Relaxed structures: GaAlO3

One point defect at a time was put into GaAlO3: O vacancy (site 1 of 2); Al vacancy; Al-on-Ga antisite. The perfect cell has 40 atoms. Its lattice was held, and the atoms relaxed.

A neutral Al-on-Ga antisite in GaAlO3 (R32), 40-atom cell, relaxed in PBEsol:
{"group": "R3", "cell": {"a": 9.781, "c": 13.226}, "sites": [["Al", "3a", 0, 0, 0.1028], ["Al", "3a", 0, 0, 0.3999], ["Al", "3a", 0, 0, 0.8963], ["Al", "9b", 0.0001, 0.5006, 0.8968], ["Al", "9b", 0.0017, 0.5008, 0.1028], ["Ga", "3a", 0, 0, 0.6058], ["Ga", "9b", 0.1664, 0.833, 0.7293], ["Ga", "9b", 0.167, 0.3357, 0.9389], ["O", "9b", 0.0006, 0.1476, 0.9999], ["O", "9b", 0.0081, 0.8325, 0.8329], ["O", "9b", 0.0089, 0.3339, 0.8337], ["O", "9b", 0.0196, 0.1801, 0.3347], ["O", "9b", 0.0202, 0.6861, 0.3325], ["O", "9b", 0.1559, 0.154, 0.4978], ["O", "9b", 0.1657, 0.479, 0.333], ["O", "9b", 0.1663, 0.6752, 0.8328]]}
